Relaxed structures: W2S3Te

Biaxial strain was applied to W2S3Te in the (010) plane. Positive strain is tensile. Indices refer to the conventional cell of the ordered crystal (Imm2). The atoms and the rest of the lattice relaxed, so that the only stress is the imposed one.

W2S3Te (Imm2), -0.8% biaxial strain in the (010) plane, relaxed in PBE+D3(BJ) (VASP):
{"group": "Imm2", "cell": {"a": 3.208, "b": 25.903, "c": 5.515}, "sites": [["S", "4d", 0, 0.0605, 0.6699], ["S", "4d", 0, 0.3089, 0.3326], ["S", "4d", 0, 0.4399, 0.6676], ["Te", "4d", 0, 0.1734, 0.3304], ["W", "2a", 0, 0, 0.3355], ["W", "2b", 0, 0.5, 0.3343], ["W", "4d", 0, 0.2497, 0.6647]]}

W2S3Te (Imm2), +0.8% biaxial strain in the (010) plane, relaxed in PBE+D3(BJ) (VASP):
{"group": "Imm2", "cell": {"a": 3.26, "b": 25.748, "c": 5.604}, "sites": [["S", "4d", 0, 0.0601, 0.67], ["S", "4d", 0, 0.3084, 0.3324], ["S", "4d", 0, 0.4402, 0.6678], ["Te", "4d", 0, 0.1738, 0.3301], ["W", "2a", 0, 0, 0.3357], ["W", "2b", 0, 0.5, 0.3345], ["W", "4d", 0, 0.2497, 0.6645]]}

W2S3Te (Imm2), +1.6% biaxial strain in the (010) plane, relaxed in PBE+D3(BJ) (VASP):
{"group": "Imm2", "cell": {"a": 3.286, "b": 25.673, "c": 5.648}, "sites": [["S", "4d", 0, 0.06, 0.6701], ["S", "4d", 0, 0.3081, 0.3323], ["S", "4d", 0, 0.4404, 0.668], ["Te", "4d", 0, 0.174, 0.3299], ["W", "2a", 0, 0, 0.3359], ["W", "2b", 0, 0.5, 0.3347], ["W", "4d", 0, 0.2497, 0.6644]]}

W2S3Te (Imm2), +1.6% biaxial strain in the (010) plane, other dimensions held, relaxed in PBE+D3(BJ) (VASP):
{"group": "Imm2", "cell": {"a": 3.286, "b": 25.824, "c": 5.648}, "sites": [["S", "4d", 0, 0.0596, 0.6701], ["S", "4d", 0, 0.3078, 0.3321], ["S", "4d", 0, 0.4407, 0.6682], ["Te", "4d", 0, 0.1743, 0.3299], ["W", "2a", 0, 0, 0.3359], ["W", "2b", 0, 0.5, 0.3348], ["W", "4d", 0, 0.2497, 0.6643]]}
